Relaxed structures: CaVO3

In CaVO3, every Ca atom was replaced by Ba or Pb. Each began in the structure of CaVO3, and the atoms and the lattice relaxed within its symmetry.

CaVO3 (Pnma), relaxed in r2SCAN (our DFT code):
{"group": "Pnma", "cell": {"a": 5.327, "b": 7.498, "c": 5.291}, "sites": [["Ca", "4c", 0.0317, 0.25, 0.4952], ["O", "4c", 0.0091, 0.75, 0.0564], ["O", "8d", 0.2156, 0.5293, 0.7151], ["V", "4a", 0, 0, 0]]}

CaVO3 (Pnma), relaxed in PBEsol (our DFT code):
{"group": "Pnma", "cell": {"a": 5.312, "b": 7.467, "c": 5.266}, "sites": [["Ca", "4c", 0.034, 0.25, 0.4946], ["O", "4c", 0.0097, 0.75, 0.0577], ["O", "8d", 0.2151, 0.5301, 0.7143], ["V", "4a", 0, 0, 0]]}

CaVO3 (Pnma), relaxed in OFR2 (VASP):
{"group": "Pnma", "cell": {"a": 5.319, "b": 7.479, "c": 5.279}, "sites": [["Ca", "4c", 0.0334, 0.25, 0.4946], ["O", "4c", 0.0094, 0.75, 0.0583], ["O", "8d", 0.2151, 0.5304, 0.7145], ["V", "4a", 0, 0, 0]]}

CaVO3 (Pnma), relaxed in r2SCAN+rVV10 (our DFT code):
{"group": "Pnma", "cell": {"a": 5.312, "b": 7.482, "c": 5.278}, "sites": [["Ca", "4c", 0.0317, 0.25, 0.4952], ["O", "4c", 0.009, 0.75, 0.0571], ["O", "8d", 0.2152, 0.5296, 0.7146], ["V", "4a", 0, 0, 0]]}

CaVO3 (Pnma), relaxed in HSE06 (our DFT code):
{"group": "Pnma", "cell": {"a": 5.304, "b": 7.467, "c": 5.281}, "sites": [["Ca", "4c", 0.0273, 0.25, 0.496], ["O", "4c", 0.0075, 0.75, 0.051], ["O", "8d", 0.2191, 0.5265, 0.7179], ["V", "4a", 0, 0, 0]]}

BaVO3 (Cmmm), unstable to distortion according to a learned potential, relaxed in r2SCAN (our DFT code):
{"group": "Cmmm", "cell": {"a": 5.551, "b": 5.552, "c": 3.917}, "sites": [["Ba", "2c", 0, 0.5, 0.5], ["O", "2d", 0, 0, 0.5], ["O", "4e", 0.25, 0.25, 0], ["V", "2a", 0, 0, 0]]}

BaVO3 (started in Cmmm), unstable to distortion according to a learned potential, relaxed in PBEsol (our DFT code):
{"group": "Pm-3m", "cell": {"a": 3.895}, "sites": [["Ba", "1b", 0.5, 0.5, 0.5], ["O", "3d", 0, 0, 0.5], ["V", "1a", 0, 0, 0]]}

BaVO3 (started in Cmmm), unstable to distortion according to a learned potential, relaxed in r2SCAN+rVV10 (our DFT code):
{"group": "P4/mmm", "cell": {"a": 3.913, "c": 3.906}, "sites": [["Ba", "1d", 0.5, 0.5, 0.5], ["O", "1b", 0, 0, 0.5], ["O", "2f", 0, 0.5, 0], ["V", "1a", 0, 0, 0]]}

BaVO3 (Cmmm), unstable to distortion according to a learned potential, relaxed in HSE06 (our DFT code):
{"group": "Cmmm", "cell": {"a": 5.52, "b": 5.521, "c": 3.889}, "sites": [["Ba", "2c", 0, 0.5, 0.5], ["O", "2d", 0, 0, 0.5], ["O", "4e", 0.25, 0.25, 0], ["V", "2a", 0, 0, 0]]}

PbVO3 (P4/mmm), unstable to distortion according to a learned potential, relaxed in r2SCAN (our DFT code):
{"group": "P4/mmm", "cell": {"a": 3.866, "c": 3.854}, "sites": [["O", "1b", 0, 0, 0.5], ["O", "2f", 0, 0.5, 0], ["Pb", "1d", 0.5, 0.5, 0.5], ["V", "1a", 0, 0, 0]]}

PbVO3 (started in P4/mmm), unstable to distortion according to a learned potential, relaxed in PBEsol (our DFT code):
{"group": "Pm-3m", "cell": {"a": 3.845}, "sites": [["O", "3d", 0, 0, 0.5], ["Pb", "1b", 0.5, 0.5, 0.5], ["V", "1a", 0, 0, 0]]}

PbVO3 (P4/mmm), unstable to distortion according to a learned potential, relaxed in OFR2 (VASP):
{"group": "P4/mmm", "cell": {"a": 3.856, "c": 3.844}, "sites": [["O", "1b", 0, 0, 0.5], ["O", "2f", 0, 0.5, 0], ["Pb", "1d", 0.5, 0.5, 0.5], ["V", "1a", 0, 0, 0]]}

PbVO3 (P4/mmm), unstable to distortion according to a learned potential, relaxed in r2SCAN+rVV10 (our DFT code):
{"group": "P4/mmm", "cell": {"a": 3.855, "c": 3.844}, "sites": [["O", "1b", 0, 0, 0.5], ["O", "2f", 0, 0.5, 0], ["Pb", "1d", 0.5, 0.5, 0.5], ["V", "1a", 0, 0, 0]]}

PbVO3 (P4/mmm), unstable to distortion according to a learned potential, relaxed in HSE06 (our DFT code):
{"group": "P4/mmm", "cell": {"a": 3.85, "c": 3.832}, "sites": [["O", "1b", 0, 0, 0.5], ["O", "2f", 0, 0.5, 0], ["Pb", "1d", 0.5, 0.5, 0.5], ["V", "1a", 0, 0, 0]]}

PbVO3 (Pnma), held on the lattice of CaVO3, relaxed in r2SCAN (our DFT code):
{"group": "Pnma", "cell": {"a": 5.327, "b": 7.497, "c": 5.292}, "sites": [["O", "4c", 0, 0.25, 0.0004], ["O", "8d", 0.2496, 0.5002, 0.2504], ["Pb", "4c", 0, 0.75, 0.4999], ["V", "4a", 0, 0, 0]]}

PbVO3 (Pnma), held on the lattice of CaVO3, relaxed in PBEsol (our DFT code):
{"group": "Pnma", "cell": {"a": 5.312, "b": 7.466, "c": 5.266}, "sites": [["O", "4c", 0, 0.75, 0.0006], ["O", "8d", 0.2495, 0.5003, 0.7495], ["Pb", "4c", 0.0001, 0.25, 0.4999], ["V", "4a", 0, 0, 0]]}

PbVO3 (Pnma), held on the lattice of CaVO3, relaxed in r2SCAN+rVV10 (our DFT code):
{"group": "Pnma", "cell": {"a": 5.312, "b": 7.482, "c": 5.278}, "sites": [["O", "4c", 0, 0.75, 0.0003], ["O", "8d", 0.2497, 0.5002, 0.7497], ["Pb", "4c", 0, 0.25, 0.4999], ["V", "4a", 0, 0, 0]]}

PbVO3 (Pnma), held on the lattice of CaVO3, relaxed in HSE06 (our DFT code):
{"group": "Pnma", "cell": {"a": 5.305, "b": 7.467, "c": 5.281}, "sites": [["O", "4c", 0, 0.75, 0.0007], ["O", "8d", 0.2494, 0.5004, 0.7494], ["Pb", "4c", 0.0001, 0.25, 0.4999], ["V", "4a", 0, 0, 0]]}
